Relaxed structures: Lu2Si2O7

One point defect at a time was put into Lu2Si2O7: O vacancy (site 1 of 5); O vacancy (site 3 of 5); O vacancy (site 5 of 5). The perfect cell has 44 atoms. Its lattice was held, and the atoms relaxed.

Lu2Si2O7 (P21/m), relaxed in HSE06:
{"group": "P2_1/m", "cell": {"a": 5.021, "b": 7.928, "c": 7.279, "beta": 109.32}, "sites": [["Lu", "4f", 0.2695, 0.0084, 0.7486], ["O", "2e", 0.0733, 0.25, 0.8149], ["O", "2e", 0.4314, 0.75, 0.6892], ["O", "2e", 0.493, 0.75, 0.3349], ["O", "4f", 0.1645, 0.0783, 0.4054], ["O", "4f", 0.2831, 0.5824, 0.032], ["Si", "2e", 0.2118, 0.75, 0.1313], ["Si", "2e", 0.3433, 0.25, 0.4247]]}

Lu2Si2O7 (P21/m), relaxed in PBEsol:
{"group": "P2_1/m", "cell": {"a": 5.003, "b": 7.878, "c": 7.25, "beta": 109.67}, "sites": [["Lu", "4f", 0.2739, 0.0097, 0.7477], ["O", "2e", 0.0804, 0.25, 0.8163], ["O", "2e", 0.4303, 0.75, 0.6922], ["O", "2e", 0.4918, 0.75, 0.3345], ["O", "4f", 0.1634, 0.0755, 0.4039], ["O", "4f", 0.28, 0.5801, 0.0296], ["Si", "2e", 0.2059, 0.75, 0.1282], ["Si", "2e", 0.3421, 0.25, 0.422]]}

Lu2Si2O7 (P21/m), relaxed in r2SCAN+rVV10:
{"group": "P2_1/m", "cell": {"a": 4.985, "b": 7.878, "c": 7.23, "beta": 109.68}, "sites": [["Lu", "4f", 0.2747, 0.0093, 0.7478], ["O", "2e", 0.0819, 0.25, 0.817], ["O", "2e", 0.4305, 0.75, 0.6926], ["O", "2e", 0.488, 0.75, 0.3355], ["O", "4f", 0.1653, 0.0761, 0.4035], ["O", "4f", 0.2782, 0.581, 0.0299], ["Si", "2e", 0.2047, 0.75, 0.1286], ["Si", "2e", 0.3434, 0.25, 0.4223]]}

A neutral O vacancy (site 1 of 5) in Lu2Si2O7 (P21/m), 44-atom cell, relaxed in HSE06:
43
Lattice="2.6407 0 6.8589 0 7.9282 0 -10.0427 0 0.0397" pbc="T T T"
O -3.687 4.621 0.246
O -8.683 7.232 0.242
O -3.653 7.281 0.232
Si -9.252 5.766 0.751
Si -4.255 5.964 0.924
O -0.768 5.905 1.245
O -5.812 5.957 1.308
Lu -1.949 4.044 1.748
Lu -7.02 7.836 1.74
Lu -1.873 7.821 1.718
Lu -6.895 4.03 1.836
O -7.922 2.016 2.174
O -2.897 1.963 2.162
O -8.344 5.822 2.264
O -3.323 5.961 2.317
O -0.108 0.624 2.798
O -5.201 0.652 2.815
O -0.152 3.343 2.794
Si 0.72 1.998 2.924
O -5.116 3.373 2.851
Si -4.294 1.974 2.952
Si -8.146 5.929 3.924
Si -3.092 5.963 3.971
O -7.262 4.588 4.135
O -2.257 4.594 4.115
O -7.302 7.3 4.054
O -2.233 7.317 4.103
O -4.073 1.991 4.605
O 0.96 2.009 4.577
O 0.501 5.946 4.687
O -4.504 5.963 4.747
Lu -0.43 0.082 5.147
Lu -5.49 0.072 5.166
Lu -5.465 3.939 5.184
Lu -0.442 3.911 5.153
O -1.6 2.011 5.641
O -6.592 2.026 5.65
Si -3.165 2.003 6.003
Si 1.886 2.005 5.97
O 1.314 0.66 6.635
O -3.749 0.67 6.679
O -3.807 3.333 6.686
O 1.296 3.327 6.66

A neutral O vacancy (site 1 of 5) in Lu2Si2O7 (P21/m), 44-atom cell, relaxed in PBEsol:
43
Lattice="2.6103 0 6.8084 0 7.8777 0 -10.0064 0 0.0699" pbc="T T T"
O -3.685 4.574 0.24
O -8.665 7.196 0.249
O -3.649 7.255 0.227
Si -9.24 5.713 0.745
Si -4.264 5.928 0.911
O -0.797 5.866 1.234
O -5.827 5.919 1.306
Lu -1.891 7.759 1.719
Lu -6.898 4.014 1.848
Lu -1.971 4.03 1.751
Lu -7.031 7.774 1.754
O -2.88 1.949 2.136
O -7.887 2.003 2.163
O -8.327 5.79 2.275
O -3.323 5.924 2.311
O -5.198 0.627 2.8
O -0.115 0.597 2.771
O -0.162 3.344 2.768
O -5.107 3.374 2.84
Si -4.288 1.958 2.926
Si 0.71 1.986 2.886
Si -8.131 5.892 3.945
Si -3.092 5.927 3.974
O -7.249 4.537 4.146
O -2.261 4.542 4.107
O -7.288 7.278 4.066
O -2.234 7.294 4.093
O 0.948 1.997 4.549
O -4.071 1.979 4.589
O 0.471 5.908 4.679
O -4.515 5.926 4.75
Lu -5.466 0.081 5.145
Lu -0.418 0.092 5.11
Lu -0.434 3.876 5.117
Lu -5.434 3.901 5.153
O -1.579 1.994 5.618
O -6.552 2.017 5.65
Si 1.883 1.994 5.949
Si -3.15 1.987 5.994
O 1.299 0.64 6.606
O 1.28 3.327 6.631
O -3.749 0.644 6.661
O -3.804 3.326 6.67

A neutral O vacancy (site 1 of 5) in Lu2Si2O7 (P21/m), 44-atom cell, relaxed in r2SCAN:
43
Lattice="2.6189 0 6.8221 0 7.8999 0 -10.0105 0 0.0591" pbc="T T T"
O -3.687 4.599 0.242
O -8.668 7.212 0.248
O -3.652 7.264 0.23
Si -9.236 5.741 0.755
Si -4.259 5.945 0.917
O -0.786 5.882 1.236
O -5.816 5.938 1.306
Lu -1.963 4.033 1.748
Lu -7.019 7.806 1.748
Lu -1.883 7.789 1.717
Lu -6.889 4.021 1.841
O -2.884 1.953 2.145
O -7.893 2.01 2.166
O -8.334 5.805 2.273
O -3.33 5.941 2.314
O -5.189 0.642 2.802
O -0.105 0.609 2.774
O -0.157 3.338 2.775
O -5.1 3.373 2.838
Si -4.283 1.967 2.937
Si 0.716 1.991 2.899
Si -8.132 5.908 3.933
Si -3.093 5.943 3.967
O -7.252 4.562 4.141
O -2.263 4.567 4.109
O -7.292 7.285 4.062
O -2.237 7.302 4.096
O -4.057 1.984 4.589
O 0.963 2 4.551
O -4.507 5.944 4.744
O 0.481 5.924 4.676
Lu -5.47 0.077 5.15
Lu -0.422 0.084 5.12
Lu -0.438 3.891 5.127
Lu -5.443 3.923 5.17
O -6.561 2.021 5.647
O -1.584 2 5.622
Si 1.883 1.997 5.949
Si -3.15 1.993 5.99
O 1.308 0.649 6.61
O 1.285 3.319 6.636
O -3.741 0.659 6.662
O -3.792 3.326 6.67

A neutral O vacancy (site 1 of 5) in Lu2Si2O7 (P21/m), 44-atom cell, relaxed in r2SCAN+rVV10:
43
Lattice="2.5989 0 6.7887 0 7.8778 0 -9.9688 0 0.0721" pbc="T T T"
O -3.682 4.583 0.241
O -3.645 7.25 0.229
O -8.644 7.195 0.254
Si -9.209 5.722 0.755
Si -4.255 5.93 0.911
O -0.799 5.863 1.226
O -5.811 5.923 1.3
Lu -1.972 4.023 1.747
Lu -1.888 7.763 1.715
Lu -6.874 4.013 1.842
Lu -7.008 7.783 1.752
O -2.87 1.945 2.13
O -7.858 2.005 2.156
O -8.314 5.791 2.276
O -3.331 5.925 2.31
O -5.171 0.634 2.792
O -0.101 0.599 2.757
O -0.157 3.334 2.759
O -5.076 3.371 2.827
Si -4.267 1.961 2.923
Si 0.712 1.985 2.879
Si -8.108 5.892 3.933
Si -3.088 5.927 3.96
O -7.232 4.542 4.138
O -2.265 4.548 4.098
O -7.273 7.272 4.06
O -2.237 7.289 4.084
O 0.965 1.995 4.528
O -4.036 1.979 4.572
O -4.5 5.929 4.738
O 0.466 5.907 4.664
Lu -5.444 0.08 5.131
Lu -0.413 0.087 5.095
Lu -0.432 3.877 5.103
Lu -5.415 3.91 5.154
O -6.524 2.017 5.641
O -1.568 1.991 5.604
Si 1.879 1.991 5.929
Si -3.131 1.985 5.974
O 1.303 0.643 6.583
O -3.726 0.65 6.641
O 1.278 3.315 6.61
O -3.773 3.319 6.65

A neutral O vacancy (site 3 of 5) in Lu2Si2O7 (P21/m), 44-atom cell, relaxed in HSE06:
43
Lattice="2.6407 0 6.8589 0 7.9282 0 -10.0427 0 0.0397" pbc="T T T"
O -8.707 4.602 0.258
O -3.675 4.616 0.273
O -8.707 7.29 0.258
O -3.675 7.277 0.273
Si -9.272 5.946 0.931
Si -4.27 5.946 0.956
O -5.831 5.946 1.321
O -0.795 5.946 1.264
Lu -1.882 3.993 1.686
Lu -1.882 7.899 1.686
Lu -6.971 4.012 1.776
Lu -6.971 7.881 1.776
O -2.871 1.982 2.138
O -7.885 1.982 2.306
O -8.369 5.946 2.333
O -3.312 5.946 2.307
O -5.134 0.621 2.793
O -5.134 3.343 2.793
Si -4.283 1.982 2.927
O -0.084 0.65 2.962
O -0.084 3.314 2.962
Si 0.834 1.982 3.218
Si -3.125 5.946 3.948
Si -8.12 5.946 3.983
O -7.257 4.592 4.105
O -2.282 4.581 4.084
O -7.257 7.3 4.105
O -2.282 7.311 4.084
O -4.043 1.982 4.579
O -4.526 5.946 4.737
O 0.52 5.946 4.733
Lu -0.502 0.01 5.158
Lu -5.461 0.081 5.154
Lu -5.461 3.883 5.154
Lu -0.502 3.954 5.158
O -6.65 1.982 5.481
O -1.561 1.982 5.603
Si 1.782 1.982 5.658
Si -3.125 1.982 5.98
O 1.232 0.681 6.481
O 1.232 3.283 6.481
O -3.729 0.659 6.669
O -3.729 3.305 6.669

A neutral O vacancy (site 3 of 5) in Lu2Si2O7 (P21/m), 44-atom cell, relaxed in PBEsol:
43
Lattice="2.6103 0 6.8084 0 7.8777 0 -10.0064 0 0.0699" pbc="T T T"
O -8.68 4.555 0.265
O -3.676 4.568 0.267
O -3.676 7.249 0.267
O -8.68 7.262 0.265
Si -9.257 5.908 0.93
Si -4.28 5.908 0.946
O -0.822 5.908 1.244
O -5.844 5.908 1.33
Lu -1.9 3.978 1.687
Lu -1.9 7.838 1.687
Lu -6.976 3.995 1.793
Lu -6.976 7.822 1.793
O -2.856 1.969 2.113
O -7.85 1.969 2.305
O -8.348 5.908 2.341
O -3.298 5.908 2.296
O -5.127 0.595 2.782
O -5.127 3.344 2.782
O -0.097 0.626 2.927
Si -4.277 1.969 2.903
O -0.097 3.313 2.927
Si 0.822 1.969 3.19
Si -3.128 5.908 3.949
Si -8.104 5.908 4.001
O -7.242 4.54 4.115
O -2.289 4.528 4.078
O -7.242 7.276 4.115
O -2.289 7.289 4.078
O -4.038 1.969 4.566
O -4.541 5.908 4.734
O 0.49 5.908 4.722
Lu -0.494 0.02 5.123
Lu -5.432 0.091 5.131
Lu -5.432 3.847 5.131
Lu -0.494 3.919 5.123
O -6.616 1.969 5.47
O -1.539 1.969 5.58
Si 1.772 1.969 5.63
Si -3.109 1.969 5.972
O 1.219 0.661 6.459
O 1.219 3.278 6.459
O -3.726 0.638 6.656
O -3.726 3.301 6.656

A neutral O vacancy (site 3 of 5) in Lu2Si2O7 (P21/m), 44-atom cell, relaxed in r2SCAN:
43
Lattice="2.6189 0 6.8221 0 7.8999 0 -10.0105 0 0.0591" pbc="T T T"
O -8.688 4.579 0.264
O -3.677 4.592 0.27
O -8.688 7.271 0.264
O -3.677 7.258 0.27
Si -9.257 5.925 0.934
Si -4.274 5.925 0.951
O -5.835 5.925 1.323
O -0.813 5.925 1.251
Lu -1.89 3.982 1.684
Lu -1.89 7.867 1.684
Lu -6.967 4.001 1.784
Lu -6.967 7.849 1.784
O -2.859 1.975 2.122
O -7.856 1.975 2.303
O -8.36 5.925 2.341
O -3.316 5.925 2.304
O -5.12 0.609 2.782
O -5.12 3.341 2.782
O -0.087 0.638 2.935
Si -4.272 1.975 2.912
O -0.087 3.312 2.935
Si 0.828 1.975 3.197
Si -3.127 5.925 3.945
Si -8.104 5.925 3.99
O -7.242 4.567 4.109
O -2.289 4.554 4.08
O -7.242 7.283 4.109
O -2.289 7.296 4.08
O -4.026 1.975 4.564
O -4.529 5.925 4.734
O 0.504 5.925 4.723
Lu -0.498 0.014 5.133
Lu -5.437 0.084 5.138
Lu -5.437 3.866 5.138
Lu -0.498 3.936 5.133
O -6.621 1.975 5.472
O -1.547 1.975 5.587
Si 1.778 1.975 5.636
Si -3.111 1.975 5.968
O 1.228 0.672 6.46
O 1.228 3.278 6.46
O -3.72 0.65 6.654
O -3.72 3.3 6.654

A neutral O vacancy (site 3 of 5) in Lu2Si2O7 (P21/m), 44-atom cell, relaxed in r2SCAN+rVV10:
43
Lattice="2.5989 0 6.7887 0 7.8778 0 -9.9688 0 0.0721" pbc="T T T"
O -8.659 4.561 0.269
O -3.672 4.575 0.269
O -3.672 7.242 0.269
O -8.659 7.255 0.269
Si -9.231 5.908 0.933
Si -4.271 5.908 0.946
O -0.827 5.908 1.238
O -5.83 5.908 1.321
Lu -1.894 3.974 1.683
Lu -1.894 7.843 1.683
Lu -6.954 3.993 1.788
Lu -6.954 7.824 1.788
O -2.845 1.969 2.106
O -7.819 1.969 2.299
O -8.339 5.908 2.344
O -3.313 5.908 2.298
O -5.098 0.6 2.772
O -5.098 3.339 2.772
O -0.086 0.63 2.915
Si -4.256 1.969 2.898
O -0.086 3.309 2.915
Si 0.824 1.969 3.18
Si -3.122 5.908 3.937
Si -8.077 5.908 3.989
O -7.221 4.547 4.105
O -2.29 4.533 4.068
O -7.221 7.269 4.105
O -2.29 7.283 4.068
O -4.004 1.969 4.547
O -4.522 5.908 4.727
O 0.491 5.908 4.712
Lu -0.492 0.016 5.11
Lu -5.408 0.087 5.119
Lu -5.408 3.852 5.119
Lu -0.492 3.923 5.11
O -6.586 1.969 5.458
O -1.531 1.969 5.57
Si 1.773 1.969 5.614
Si -3.094 1.969 5.953
O 1.225 0.666 6.436
O 1.225 3.273 6.436
O -3.705 0.644 6.635
O -3.705 3.295 6.635

A neutral O vacancy (site 5 of 5) in Lu2Si2O7 (P21/m), 44-atom cell, relaxed in HSE06:
43
Lattice="2.6407 0 6.8589 0 7.9282 0 -10.0427 0 0.0397" pbc="T T T"
O -3.675 4.64 0.24
O -3.675 7.252 0.24
O -8.668 4.615 0.256
O -8.668 7.278 0.256
Si -9.257 5.946 0.938
Si -4.429 5.946 0.933
O -0.764 5.946 1.299
Lu -1.979 4.059 1.719
Lu -1.979 7.833 1.719
Lu -6.982 3.976 1.768
Lu -6.982 7.916 1.768
O -2.905 1.982 2.143
O -7.935 1.982 2.174
O -8.255 5.946 2.299
O -3.349 5.946 2.312
O -5.166 0.63 2.809
O -0.14 0.612 2.771
O -5.166 3.335 2.809
O -0.14 3.352 2.771
Si -4.297 1.982 2.936
Si 0.684 1.982 2.92
Si -8.086 5.946 3.973
Si -3.105 5.946 3.955
O -7.241 4.582 4.106
O -2.257 4.582 4.103
O -7.241 7.311 4.106
O -2.257 7.311 4.103
O -4.052 1.982 4.59
O 0.958 1.982 4.562
O 0.541 5.946 4.686
O -4.507 5.946 4.754
Lu -0.444 0.047 5.166
Lu -5.438 0.07 5.164
Lu -5.438 3.894 5.164
Lu -0.444 3.917 5.166
O -6.595 1.982 5.622
O -1.565 1.982 5.609
Si -3.12 1.982 5.984
Si 1.884 1.982 5.957
O 1.298 0.648 6.64
O 1.298 3.316 6.64
O -3.721 0.66 6.679
O -3.721 3.304 6.679

A neutral O vacancy (site 5 of 5) in Lu2Si2O7 (P21/m), 44-atom cell, relaxed in PBEsol:
43
Lattice="2.6103 0 6.8084 0 7.8777 0 -10.0064 0 0.0699" pbc="T T T"
O -3.674 4.597 0.233
O -3.674 7.219 0.233
O -8.647 4.567 0.265
O -8.647 7.249 0.265
Si -9.248 5.908 0.941
Si -4.453 5.908 0.921
O -0.796 5.908 1.287
Lu -2.003 4.044 1.719
Lu -2.003 7.772 1.719
Lu -6.984 3.961 1.784
Lu -6.984 7.856 1.784
O -2.885 1.969 2.117
O -7.901 1.969 2.167
O -8.231 5.908 2.305
O -3.354 5.908 2.304
O -0.151 0.585 2.744
O -0.151 3.354 2.744
O -5.156 0.603 2.795
O -5.156 3.336 2.795
Si -4.287 1.969 2.912
Si 0.67 1.969 2.882
Si -8.068 5.908 3.99
Si -3.108 5.908 3.956
O -7.225 4.53 4.113
O -2.262 4.529 4.093
O -7.225 7.287 4.113
O -2.262 7.287 4.093
O 0.942 1.969 4.534
O -4.047 1.969 4.576
O 0.511 5.908 4.671
O -4.519 5.908 4.759
Lu -5.41 0.08 5.142
Lu -0.436 0.055 5.129
Lu -5.41 3.859 5.142
Lu -0.436 3.884 5.129
O -6.557 1.969 5.616
O -1.544 1.969 5.588
Si 1.879 1.969 5.935
Si -3.104 1.969 5.976
O 1.282 0.625 6.611
O 1.282 3.313 6.611
O -3.719 0.638 6.666
O -3.719 3.301 6.666

A neutral O vacancy (site 5 of 5) in Lu2Si2O7 (P21/m), 44-atom cell, relaxed in r2SCAN:
43
Lattice="2.6189 0 6.8221 0 7.8999 0 -10.0105 0 0.0591" pbc="T T T"
O -3.677 4.618 0.236
O -3.677 7.232 0.236
O -8.652 4.591 0.263
O -8.652 7.258 0.263
Si -9.246 5.925 0.942
Si -4.439 5.925 0.927
O -0.785 5.925 1.29
Lu -1.991 4.048 1.718
Lu -1.991 7.801 1.718
Lu -6.973 3.97 1.775
Lu -6.973 7.88 1.775
O -2.89 1.975 2.126
O -7.905 1.975 2.168
O -8.246 5.925 2.306
O -3.36 5.925 2.309
O -5.15 0.618 2.797
O -0.142 0.6 2.75
O -5.15 3.332 2.797
O -0.142 3.35 2.75
Si -4.284 1.975 2.921
Si 0.68 1.975 2.895
Si -8.071 5.925 3.98
Si -3.108 5.925 3.952
O -7.23 4.555 4.112
O -2.263 4.555 4.096
O -7.23 7.295 4.112
O -2.263 7.295 4.096
O 0.959 1.975 4.537
O -4.034 1.975 4.574
O 0.52 5.925 4.673
O -4.51 5.925 4.753
Lu -5.417 0.075 5.147
Lu -0.439 0.05 5.139
Lu -5.417 3.875 5.147
Lu -0.439 3.9 5.139
O -6.565 1.975 5.616
O -1.551 1.975 5.592
Si 1.881 1.975 5.936
Si -3.106 1.975 5.972
O 1.291 0.639 6.616
O 1.291 3.311 6.616
O -3.712 0.651 6.664
O -3.712 3.299 6.664

A neutral O vacancy (site 5 of 5) in Lu2Si2O7 (P21/m), 44-atom cell, relaxed in r2SCAN+rVV10:
43
Lattice="2.5989 0 6.7887 0 7.8778 0 -9.9688 0 0.0721" pbc="T T T"
O -3.673 4.601 0.235
O -3.673 7.216 0.235
O -8.625 4.574 0.269
O -8.625 7.243 0.269
Si -9.221 5.908 0.944
Si -4.439 5.908 0.921
O -0.8 5.908 1.281
Lu -1.998 4.04 1.715
Lu -1.998 7.777 1.715
Lu -6.955 3.965 1.778
Lu -6.955 7.852 1.778
O -2.875 1.969 2.11
O -7.869 1.969 2.159
O -8.224 5.908 2.309
O -3.364 5.908 2.305
O -0.141 0.591 2.735
O -0.141 3.347 2.735
O -5.127 0.609 2.787
O -5.127 3.33 2.787
Si -4.266 1.969 2.907
Si 0.676 1.969 2.875
Si -3.104 5.908 3.944
Si -8.045 5.908 3.98
O -7.21 4.535 4.108
O -2.265 4.535 4.083
O -7.21 7.281 4.108
O -2.265 7.282 4.083
O 0.959 1.969 4.514
O -4.012 1.969 4.557
O -4.504 5.908 4.749
O 0.505 5.908 4.66
Lu -5.389 0.078 5.129
Lu -0.432 0.053 5.113
Lu -5.389 3.861 5.129
Lu -0.432 3.886 5.113
O -6.529 1.969 5.606
O -1.534 1.969 5.576
Si 1.876 1.969 5.916
Si -3.088 1.969 5.957
O -3.697 0.645 6.644
O 1.285 0.632 6.59
O -3.697 3.294 6.644
O 1.285 3.307 6.59
